Monoclinic In2Te5 from first principles

The starting structure is a calculated one from the Alexandria database (agm002154770).

HSE06+D3: hybrid DFT (VASP), gave the structure
r2SCAN+D3(BJ): meta-GGA DFT (VASP), relaxed for itself
PET-MAD-S 1.6+D3(BJ): machine-learned potential, relaxed for itself

Computing times, on virtual CPUs of a shared Intel Xeon server
Method | k-points | One run
HSE06+D3 (VASP) | 4×4×4 | not given
r2SCAN+D3(BJ) (VASP) | 6×6×6 | not given
r2SCAN+D4 (VASP) | 6×6×6 | not given
TASK (GPAW) | 6×6×6 | 4.9 min on 6 CPUs
r2SCAN0 (VASP) | 3×3×3 | not given
PET-MAD-S 1.6+D3(BJ) | n/a | under 1 s on 1 CPU
One run is the wall time to compute the 7-atom cell from scratch, at fixed geometry with those k-points, plus any analysis of its bands, orbitals and charges, which differs between methods. Semilocal runs correct the energies, forces and stresses of HSE06+D3 (VASP) for a coarse k-mesh, and a single run's time leaves them out.

Spin-orbit coupling is left out of the properties listed below, though the crystal holds Te. HSE06+D3 (VASP): In tests on layered crystals, this functional mostly had a layer's own lattice within 1%, but put the layers 2 to 3% too far apart. The HSE06+D3 k-mesh is coarse, which can put its gap about 0.05 eV off.

The crystal is monoclinic (C2/m). Its primitive cell in extended XYZ format, in Å:
7
Lattice="0 -4.3067 0 -6.9319 2.1533 -0.0457 -1.0889 2.1533 -8.3073" pbc="T T T"
In -6.247 0 -3.337
In -1.774 0 -5.016
Te 0 0 0
Te -2.185 -2.153 -3.214
Te -5.836 2.153 -5.139
Te -3.022 0 -7.447
Te -4.999 0 -0.906

In has 4 Te at 2.73 to 2.87 Å.

Property | HSE06+D3 | r2SCAN+D3(BJ) | PET-MAD-S 1.6+D3(BJ)
Band gap (eV) | 1.21 | 0.84 | n/a
Formation energy (eV/atom) | n/a | −0.309 | −0.324
Volume per atom (Å³) | 35.40 | 34.81 | 34.07
Bulk modulus (GPa) | n/a | n/a | 20
Harmonic-mean electron mass (m_e) | n/a | 0.308 | n/a

In HSE06+D3 the gap is indirect; the conduction edge is mainly In s and Te p. r2SCAN0 typically makes a semiconductor's gap 0.7 eV too wide. The hybrid r2SCAN0 in the program VASP disagrees on the band gap, giving 1.94 eV. Rev-vdW-DF2 in the program VASP disagrees on the band gap, giving 0.47 eV.

At 0 K, PET-MAD-S 1.6+D3(BJ) finds no imaginary vibration in a supercell of 14 atoms.